Relaxed structures: CdHgS2

In CdHgS2, every Hg atom was replaced by Mg, Zn or Pb. Each began in the structure of CdHgS2, and the atoms and the lattice relaxed within its symmetry.

CdPbS2 (P3m1), unstable to distortion according to a learned potential, relaxed in PBE:
{"group": "P3m1", "cell": {"a": 4.253, "c": 7.84}, "sites": [["Cd", "1a", 0, 0, 0.5025], ["Pb", "1c", "2/3", "1/3", 0.0067], ["S", "1a", 0, 0, 0.8387], ["S", "1c", "2/3", "1/3", 0.4061]]}

CdPbS2 (P3m1), held on the lattice of CdHgS2, relaxed in PBE:
{"group": "P3m1", "cell": {"a": 4.219, "c": 6.866}, "sites": [["Cd", "1a", 0, 0, 0.4843], ["Pb", "1c", "2/3", "1/3", 0.0074], ["S", "1a", 0, 0, 0.8439], ["S", "1c", "2/3", "1/3", 0.4184]]}
